Relaxed structures: WMo2Se4Te2

In WMo2Se4Te2, every W atom was replaced by Nb, Sn or Re. Each began in the structure of WMo2Se4Te2, and the atoms and the lattice relaxed within its symmetry.

WMo2Se4Te2 (P3m1), unstable to distortion according to a learned potential, relaxed in rev-vdW-DF2 (VASP):
{"group": "P3m1", "cell": {"a": 3.375, "c": 20.73}, "sites": [["Mo", "1a", 0, 0, 0.3435], ["Mo", "1b", "1/3", "2/3", 0.6719], ["Se", "1b", "1/3", "2/3", 0.0818], ["Se", "1b", "1/3", "2/3", 0.2638], ["Se", "1b", "1/3", "2/3", 0.4233], ["Se", "1b", "1/3", "2/3", 0.9215], ["Te", "1a", 0, 0, 0.5812], ["Te", "1a", 0, 0, 0.7624], ["W", "1a", 0, 0, 0.0017]]}

WMo2Se4Te2 (P3m1), unstable to distortion according to a learned potential, relaxed in r2SCAN+rVV10 (VASP):
{"group": "P3m1", "cell": {"a": 3.379, "c": 20.89}, "sites": [["Mo", "1a", 0, 0, 0.3429], ["Mo", "1b", "1/3", "2/3", 0.6719], ["Se", "1b", "1/3", "2/3", 0.0808], ["Se", "1b", "1/3", "2/3", 0.2646], ["Se", "1b", "1/3", "2/3", 0.4213], ["Se", "1b", "1/3", "2/3", 0.9236], ["Te", "1a", 0, 0, 0.5828], ["Te", "1a", 0, 0, 0.761], ["W", "1a", 0, 0, 0.0022]]}

NbMo2Se4Te2 (P3m1), unstable to distortion according to a learned potential, relaxed in rev-vdW-DF2 (VASP):
{"group": "P3m1", "cell": {"a": 3.423, "c": 20.48}, "sites": [["Mo", "1a", 0, 0, 0.3426], ["Mo", "1b", "1/3", "2/3", 0.6726], ["Nb", "1a", 0, 0, 0.0017], ["Se", "1b", "1/3", "2/3", 0.0844], ["Se", "1b", "1/3", "2/3", 0.2628], ["Se", "1b", "1/3", "2/3", 0.4226], ["Se", "1b", "1/3", "2/3", 0.9191], ["Te", "1a", 0, 0, 0.5817], ["Te", "1a", 0, 0, 0.7637]]}

SnMo2Se4Te2 (P3m1), unstable to distortion according to a learned potential, relaxed in r2SCAN+rVV10 (VASP):
{"group": "P3m1", "cell": {"a": 3.538, "c": 20.487}, "sites": [["Mo", "1a", 0, 0, 0.3443], ["Mo", "1b", "1/3", "2/3", 0.6717], ["Se", "1b", "1/3", "2/3", 0.0865], ["Se", "1b", "1/3", "2/3", 0.2666], ["Se", "1b", "1/3", "2/3", 0.4219], ["Se", "1b", "1/3", "2/3", 0.9156], ["Sn", "1a", 0, 0, 0.0011], ["Te", "1a", 0, 0, 0.5839], ["Te", "1a", 0, 0, 0.7596]]}

ReMo2Se4Te2 (P3m1), spin-polarized, unstable to distortion according to a learned potential, relaxed in r2SCAN+rVV10 (VASP):
{"group": "P3m1", "cell": {"a": 3.413, "c": 20.607}, "sites": [["Mo", "1a", 0, 0, 0.3418], ["Mo", "1b", "1/3", "2/3", 0.6737], ["Re", "1a", 0, 0, 0.0016], ["Se", "1b", "1/3", "2/3", 0.0778], ["Se", "1b", "1/3", "2/3", 0.263], ["Se", "1b", "1/3", "2/3", 0.4207], ["Se", "1b", "1/3", "2/3", 0.9252], ["Te", "1a", 0, 0, 0.584], ["Te", "1a", 0, 0, 0.7633]]}
